Computed properties of YbBiO4 (I41/amd)

YbBiO4 was built from YbVO4 (I41/amd) by replacing V by Bi.

How was it computed?
HSE06: hybrid DFT (VASP), gave the structure
r2SCAN: meta-GGA DFT (VASP), relaxed for itself
PET-OMat-S: machine-learned potential, relaxed for itself

Computing times, on virtual CPUs of a shared Intel Xeon server
Method | k-points | One run
HSE06 (VASP) | 2×2×2 | 4.3 min on 6 CPUs
r2SCAN (VASP) | 6×6×6 | 4 min on 2 CPUs
HLE17 (VASP) | 6×6×6 | 18 min on 1 CPU
mBJ (VASP) | 6×6×6 | 9 min on 1 CPU
DD-r2SCANH (VASP) | 3×3×3 | 5.8 min on 16 CPUs
PET-OMat-S | n/a | under 1 s on 1 CPU
One run is the wall time to compute the 12-atom cell from scratch, at fixed geometry with those k-points, plus any analysis of its bands, orbitals and charges, which differs between methods. One run of DD-r2SCANH (VASP) leaves out the run for its permittivity. Semilocal runs correct the energies, forces and stresses of HSE06 (VASP) for a coarse k-mesh, and a single run's time leaves them out.

Spin-orbit coupling is left out of the properties listed below, though the crystal holds Bi. HSE06: The 4f electrons are frozen in the core as in Yb3+, so there are no 4f levels or moments. r2SCAN: The 4f electrons are frozen in the core as in Yb3+, so there are no 4f levels or moments. HSE06 (VASP): The Yb_3 pseudopotential probably shares the error of its neighbour Lu_3, which makes bonds to O and F up to about 1% shorter than in all-electron runs with the same functional, and volumes up to 4% smaller. r2SCAN (VASP): The Yb_3 pseudopotential probably shares the error of its neighbour Lu_3, which makes bonds to O and F up to about 1% shorter than in all-electron runs with the same functional, and volumes up to 4% smaller. The HSE06 k-mesh is coarse, which can put its gap about 0.1 eV off.

Where are the atoms?
The crystal is tetragonal (I41/amd). Its primitive cell in POSCAR format:
YbBiO4
1.0
-3.5831 3.5831 3.4563
3.5831 -3.5831 3.4563
3.5831 3.5831 -3.4563
O Bi Yb
8 2 2
Direct
0.1028 0.293 0.8099
0.6472 0.957 0.6901
0.043 0.7331 0.6901
0.707 0.5169 0.8099
0.4831 0.293 0.1901
0.2669 0.957 0.3099
0.043 0.3528 0.3099
0.707 0.8972 0.1901
0.5 0.5 0
0.25 0.75 0.5
0.75 0.25 0.5
0 0 0

What is known of its stability?
At 0 K, PBEsol in the program VASP finds it unstable against strain.

What does the calculation predict?
Property | HSE06 | r2SCAN | PET-OMat-S
Band gap (eV) | 2.52 | 1.21 | n/a
Formation energy (eV/atom) | n/a | −2.081 | n/a
Volume per atom (Å³) | 14.79 | 14.87 | 15.48
Harmonic-mean electron mass (m_e) | n/a | 0.235 | n/a

In HSE06 the gap is direct; the valence edge is mainly O p; the conduction edge is mainly O p and Bi s. mBJ in the program VASP disagrees on the harmonic-mean electron mass, giving 0.371 m_e.